Monoclinic ZrGeSiN4 from first principles

This crystal was modelled from SnGeSiN4 (Cm; itself made from Ge3N4 by substitution) by replacing Sn by Zr.

Method
The geometry is from PBEsol (VASP, 520 eV cutoff) under symmetry constraints. Single-point runs followed with the hybrid PBE0@PBE (GPAW). Values from the machine-learned potential PET-OMat-S+D3(BJ) follow a separate relaxation.

Computing times, on virtual CPUs of a shared server
Method | k-points | One run
PBEsol (VASP) | 5×5×5 | not given
mBJ (VASP) | 5×5×5 | not given
PBE0@PBE (GPAW) | 3×3×3 | 4.9 min on 4 CPUs
PET-OMat-S+D3(BJ) | n/a | under 1 s on 1 CPU
One run is the wall time to compute the 14-atom cell from scratch, at fixed geometry with those k-points, plus any analysis of its bands, orbitals and charges, which differs between methods.

A machine-learned potential finds that this structure, once disturbed, distorts and gains at least 107 meV per atom. The PBE0@PBE k-mesh misses a band edge, which was reached by a step of 0.08 eV along the PBEsol bands.

Structure
The crystal is monoclinic (Cm). Its primitive cell in fractional coordinates:
a, b, c = 6.063, 6.063, 5.875 Å; α, β, γ = 119.75°, 119.75°, 59.14°
N 0.3589 0.9058 0.1418
N 0.3768 0.3768 0.6309
N 0.3401 0.9094 0.5979
N 0.3701 0.3701 0.1315
N 0.9058 0.3589 0.1418
N 0.8721 0.8721 0.618
N 0.9094 0.3401 0.5979
N 0.8302 0.8302 0.0873
Si 0.1709 0.1709 0.3924
Si 0.743 0.743 0.2562
Ge 0.0981 0.0981 0.8151
Ge 0.5079 0.5079 0.508
Zr 0.1296 0.6372 0.9156
Zr 0.6372 0.1296 0.9156

Properties
Property | PBEsol | PBE0@PBE | PET-OMat-S+D3(BJ)
Band gap (eV) | 0.18 | 2.12 | n/a
Formation energy (eV/atom) | −0.742 | n/a | −0.760
Volume per atom (Å³) | 10.88 | n/a | 11.01
Highest TO phonon at Γ (cm⁻¹) | 958 | n/a | 963

Stability
At 0 K, PBEsol finds it unstable, with imaginary vibration at the zone centre (down to 50i cm⁻¹).